V6Pt7Ga16 (Fm-3m)

The starting structure is that of Ti6Pt7Al16 (Fm-3m), with Ti replaced by V, and Al replaced by Ga.

VASP relaxed the atoms and the lattice in PBE, with PBE PAW potentials (V_pv, Ga_d, Pt), a 520 eV cutoff, Gaussian smearing of 0.1 eV and 4×4×4 k-points along the computed cell's own vectors. The spins are collinear and spin–orbit coupling is left out, so no moment has an orbital part. An atom's moment is the part within a sphere round it, so the atoms' moments needn't add up to the cell's. In a test, such moments on V to Ni lay typically 0.2 to 0.4 μB from measured ordered moments. In a test, a search of spin orders like the one below ended with antiparallel spins for three in four known antiferromagnets, and with parallel ones for seven in eight ferromagnets.

Computing times, on virtual CPUs of a shared server
Method | k-points | Work | Runs | Total CPU time
PBE (VASP) | 4×4×4 | 1 cell of 29 atoms, relaxed | 4 | 10 h
A total includes any relaxation, mostly from another method's geometry, and further runs for band edges, spin states, other properties or references, whose cells and meshes can differ.

A machine-learned potential finds that the relaxed structure, once disturbed, distorts and gains about 62 meV per atom or more. The PBE formation energy is against the pure elements, each relaxed by the same method, and has no fitted corrections. In a test on known compounds, such values lay typically 0.05 eV per atom from measured enthalpies, and over 0.18 in one case of ten. It doesn't show whether the crystal is stable against other compounds.

Net spin moment of the 29-atom cell: PBE gives 6.60 μB
Formation energy: PBE gives −0.306 eV/atom
Volume: PBE gives 16.31 Å³ per atom

In PBE the state given has parallel spins, and no gap or one of under 0.1 eV. Its spins started with sizes of 2.5 μB on V. The crystal was first relaxed from a start with parallel spins, and two other patterns of signs were then tried at that geometry. The first state is the one given. The nearest other had antiparallel spins that cancel, and lay 38 meV per atom of V above it. An order that wasn't tried may lie lower. The relaxation kept the symmetry of the atoms and their starting spins. Any distortions of under 0.02 Å were then averaged out.

The crystal is cubic, Fm-3m (No. 225), with a = 12.368 Å. These and the sites are of the conventional cell, and the computed one has 29 atoms.

Element | Site | Position | Spin moment in PBE (μB)
V | 24e | 0, 0, 0.1500 | 0.99
Ga | 32f | 0.1536, 0.1536, 0.1536 | −0.01
Ga | 32f | 0.1211, 0.1211, 0.3789 | 0.00
Pt | 24d | 0, 1/4, 1/4 | 0.02
Pt | 4b | 0, 0, 1/2 | 0.01